Relaxed structures: CdCl2

A second layer was laid on a sheet of CdCl2, in different stackings. The atoms and the in-plane lattice relaxed, and the threefold axis kept the layers from sliding.

A sheet of CdCl2, relaxed in PBE+D3(BJ) (GPAW):
3
Lattice="3.8342 0 0 -1.9171 3.3205 0 0 0 15.89" pbc="T T F"
Cl 1.917 1.107 6.485
Cd 0 0 7.945
Cl 0 2.214 9.405

A sheet of CdCl2, two layers, parallel, Cl over Cd, relaxed in PBE+D3(BJ) (GPAW):
6
Lattice="3.838 0 0 -1.919 3.3238 0 0 0 21.718" pbc="T T F"
Cl 0 0 6.453
Cd 0 2.216 7.911
Cl 1.919 1.108 9.36
Cl 0 2.216 12.358
Cd 1.919 1.108 13.807
Cl 0 0 15.265

A sheet of CdCl2, two layers, parallel, Cl over a deeper Cl, relaxed in PBE+D3(BJ) (GPAW):
6
Lattice="3.8373 0 0 -1.9186 3.3232 0 0 0 21.718" pbc="T T F"
Cl 0 0 6.461
Cd 0 2.215 7.919
Cl 1.919 1.108 9.369
Cl 0 0 12.349
Cd 0 2.215 13.799
Cl 1.919 1.108 15.257

A sheet of CdCl2, two layers, turned 180°, Cl over Cl, relaxed in PBE+D3(BJ) (GPAW):
6
Lattice="3.8313 0 0 -1.9156 3.318 0 0 0 22.418" pbc="T T F"
Cl 0 0 6.479
Cd 0 2.212 7.941
Cl 1.916 1.106 9.398
Cl 1.916 1.106 13.02
Cd 0 2.212 14.477
Cl 0 0 15.939

A sheet of CdCl2, two layers, turned 180°, Cl over a deeper Cl, relaxed in PBE+D3(BJ) (GPAW):
6
Lattice="3.8376 0 0 -1.9188 3.3235 0 0 0 21.718" pbc="T T F"
Cl 0 0 6.456
Cd 0 2.216 7.914
Cl 1.919 1.108 9.364
Cl 0 0 12.354
Cd 1.919 1.108 13.804
Cl 0 2.216 15.262
